Relaxed structures: TiNiZn2

In TiNiZn2, every Ti atom was replaced by Li, Sc or Au. Each began in the structure of TiNiZn2, and the atoms and the lattice relaxed within its symmetry.

TiNiZn2 (Fm-3m), unstable to distortion according to a learned potential, relaxed in PW91 (GPAW):
{"group": "Fm-3m", "cell": {"a": 6.003}, "sites": [["Ni", "4b", 0, 0, 0.5], ["Ti", "4a", 0, 0, 0], ["Zn", "8c", 0.25, 0.25, 0.25]]}

LiNiZn2 (Fm-3m), relaxed in PBEsol (VASP):
{"group": "Fm-3m", "cell": {"a": 5.781}, "sites": [["Li", "4a", 0, 0, 0], ["Ni", "4b", 0, 0, 0.5], ["Zn", "8c", 0.25, 0.25, 0.25]]}

LiNiZn2 (Fm-3m), relaxed in PW91 (GPAW):
{"group": "Fm-3m", "cell": {"a": 5.878}, "sites": [["Li", "4a", 0, 0, 0], ["Ni", "4b", 0, 0, 0.5], ["Zn", "8c", 0.25, 0.25, 0.25]]}

ScNiZn2 (Fm-3m), unstable to distortion according to a learned potential, relaxed in PW91 (GPAW):
{"group": "Fm-3m", "cell": {"a": 6.183}, "sites": [["Ni", "4b", 0, 0, 0.5], ["Sc", "4a", 0, 0, 0], ["Zn", "8c", 0.25, 0.25, 0.25]]}

AuNiZn2 (Fm-3m), unstable to distortion according to a learned potential, relaxed in PW91 (GPAW):
{"group": "Fm-3m", "cell": {"a": 6.102}, "sites": [["Au", "4a", 0, 0, 0], ["Ni", "4b", 0, 0, 0.5], ["Zn", "8c", 0.25, 0.25, 0.25]]}

ScNiZn2 (Fm-3m), held on the lattice of TiNiZn2, spin-polarized, relaxed in PBEsol (VASP):
{"group": "Fm-3m", "cell": {"a": 5.921}, "sites": [["Ni", "4b", 0, 0, 0.5], ["Sc", "4a", 0, 0, 0], ["Zn", "8c", 0.25, 0.25, 0.25]]}

ScNiZn2 (Fm-3m), held on the lattice of TiNiZn2, spin-polarized, relaxed in PW91 (GPAW):
{"group": "Fm-3m", "cell": {"a": 6.003}, "sites": [["Ni", "4b", 0, 0, 0.5], ["Sc", "4a", 0, 0, 0], ["Zn", "8c", 0.25, 0.25, 0.25]]}
